Relaxed structures: Ca5Pd4Au

Films of Ca5Pd4Au were cut with (110) or (101) faces. Each has the bulk's composition, and bare surfaces. Indices refer to the conventional cell of the ordered crystal (P4/mmm). On the cubic axes of the simpler crystal in which Pd and Au aren't told apart, (110) is of the type {110} and (101) is of the type {510}. The in-plane lattice was held at the bulk's, and all atoms relaxed.

Ca5Pd4Au (P4/mmm), relaxed in PBEsol:
{"group": "P4/mmm", "cell": {"a": 3.504, "c": 17.297}, "sites": [["Au", "1d", 0.5, 0.5, 0.5], ["Ca", "1a", 0, 0, 0], ["Ca", "2g", 0, 0, 0.1971], ["Ca", "2g", 0, 0, 0.3945], ["Pd", "2h", 0.5, 0.5, 0.0989], ["Pd", "2h", 0.5, 0.5, 0.2955]]}

The (110) surface of Ca5Pd4Au (P4/mmm), 9.9 Å film, relaxed in r2SCAN:
40
Lattice="17.4859 0 0 0 5.0061 0 0 0 20.4322" pbc="T T F"
Ca 0 2.503 6.373
Ca 3.452 2.503 6.369
Ca 6.915 2.503 6.39
Ca 10.571 2.503 6.39
Ca 14.034 2.503 6.369
Au 8.743 0 6.687
Pd 1.724 0 6.765
Pd 5.171 0 6.758
Pd 12.315 0 6.758
Pd 15.762 0 6.765
Pd 1.727 2.503 8.746
Pd 15.759 2.503 8.746
Pd 5.177 2.503 8.76
Pd 12.309 2.503 8.76
Au 8.743 2.503 8.865
Ca 6.89 0 9.034
Ca 10.596 0 9.034
Ca 0 0 9.058
Ca 3.439 0 9.054
Ca 14.047 0 9.054
Ca 0 2.503 11.374
Ca 3.439 2.503 11.379
Ca 6.89 2.503 11.399
Ca 10.596 2.503 11.399
Ca 14.047 2.503 11.379
Au 8.743 0 11.567
Pd 1.727 0 11.686
Pd 5.177 0 11.672
Pd 12.309 0 11.672
Pd 15.759 0 11.686
Pd 1.724 2.503 13.668
Pd 5.171 2.503 13.674
Au 8.743 2.503 13.746
Pd 12.315 2.503 13.674
Pd 15.762 2.503 13.668
Ca 6.915 0 14.042
Ca 10.571 0 14.042
Ca 0 0 14.059
Ca 3.452 0 14.063
Ca 14.034 0 14.063

The (110) surface of Ca5Pd4Au (P4/mmm), 9.9 Å film, relaxed in PBEsol:
40
Lattice="17.2985 0 0 0 4.9557 0 0 0 20.4322" pbc="T T F"
Ca 0 2.478 6.388
Ca 3.414 2.478 6.384
Ca 6.841 2.478 6.409
Ca 10.457 2.478 6.409
Ca 13.885 2.478 6.384
Au 8.649 0 6.746
Pd 1.703 0 6.809
Pd 5.11 0 6.804
Pd 12.188 0 6.804
Pd 15.595 0 6.809
Pd 1.706 2.478 8.733
Pd 5.115 2.478 8.746
Pd 12.184 2.478 8.746
Pd 15.592 2.478 8.733
Au 8.649 2.478 8.85
Ca 0 0 9.082
Ca 3.4 0 9.078
Ca 6.812 0 9.059
Ca 10.486 0 9.059
Ca 13.898 0 9.078
Ca 0 2.478 11.35
Ca 3.4 2.478 11.354
Ca 6.812 2.478 11.374
Ca 10.486 2.478 11.374
Ca 13.898 2.478 11.354
Au 8.649 0 11.582
Pd 1.706 0 11.699
Pd 5.115 0 11.686
Pd 12.184 0 11.686
Pd 15.592 0 11.699
Pd 1.703 2.478 13.623
Pd 5.11 2.478 13.628
Pd 12.188 2.478 13.628
Pd 15.595 2.478 13.623
Au 8.649 2.478 13.686
Ca 0 0 14.044
Ca 3.414 0 14.048
Ca 6.841 0 14.023
Ca 10.457 0 14.023
Ca 13.885 0 14.048

The (101) surface of Ca5Pd4Au (P4/mmm), 13.7 Å film, relaxed in r2SCAN:
40
Lattice="17.8406 0 0 0 3.5398 0 0 0 26.0562" pbc="T T F"
Ca 9.927 0 6.529
Pd 1.188 1.77 6.867
Ca 13.501 0 7.259
Pd 5.284 1.77 7.401
Ca 17.099 0 7.87
Au 8.049 1.77 7.905
Ca 2.949 0 8.218
Pd 11.469 1.77 8.351
Pd 14.972 1.77 9.135
Ca 6.093 0 9.405
Pd 0.772 1.77 9.723
Ca 9.615 0 9.973
Pd 3.916 1.77 10.51
Ca 13.001 0 10.633
Ca 16.439 0 11.261
Au 7.531 1.77 11.505
Ca 1.924 0 11.859
Pd 11.071 1.77 12.04
Ca 5.231 0 12.636
Pd 14.4 1.77 12.673
Ca 9.098 0 13.42
Pd 17.769 1.77 13.383
Pd 3.258 1.77 14.016
Ca 12.404 0 14.197
Au 6.798 1.77 14.552
Ca 15.73 0 14.796
Ca 1.328 0 15.423
Pd 10.413 1.77 15.546
Ca 4.714 0 16.083
Pd 13.556 1.77 16.333
Ca 8.235 0 16.651
Pd 17.197 1.77 16.921
Pd 2.859 1.77 17.706
Ca 11.38 0 17.838
Ca 15.07 0 18.186
Au 6.28 1.77 18.152
Pd 9.044 1.77 18.655
Ca 0.828 0 18.797
Pd 13.14 1.77 19.189
Ca 4.401 0 19.527

The (101) surface of Ca5Pd4Au (P4/mmm), 13.7 Å film, relaxed in PBEsol:
40
Lattice="17.6498 0 0 0 3.5042 0 0 0 26.0562" pbc="T T F"
Ca 9.798 0 6.575
Pd 1.166 1.752 6.919
Ca 13.341 0 7.321
Pd 5.27 1.752 7.463
Ca 16.9 0 7.904
Au 7.995 1.752 7.999
Ca 2.931 0 8.241
Pd 11.306 1.752 8.387
Pd 14.804 1.752 9.183
Ca 6.035 0 9.46
Pd 0.773 1.752 9.735
Ca 9.517 0 10.028
Pd 3.853 1.752 10.517
Ca 12.859 0 10.654
Ca 16.266 0 11.268
Au 7.456 1.752 11.541
Ca 1.89 0 11.862
Pd 10.969 1.752 12.075
Ca 5.161 0 12.624
Pd 14.253 1.752 12.67
Ca 9.014 0 13.432
Pd 17.572 1.752 13.386
Pd 3.207 1.752 13.981
Ca 12.285 0 14.194
Au 6.72 1.752 14.515
Ca 15.559 0 14.788
Ca 1.316 0 15.402
Pd 10.322 1.752 15.539
Ca 4.658 0 16.029
Pd 13.402 1.752 16.322
Ca 8.14 0 16.596
Pd 17.021 1.752 16.873
Pd 2.869 1.752 17.669
Ca 11.245 0 17.815
Au 6.18 1.752 18.057
Ca 14.925 0 18.153
Pd 8.905 1.752 18.593
Ca 0.834 0 18.735
Pd 13.009 1.752 19.138
Ca 4.377 0 19.481
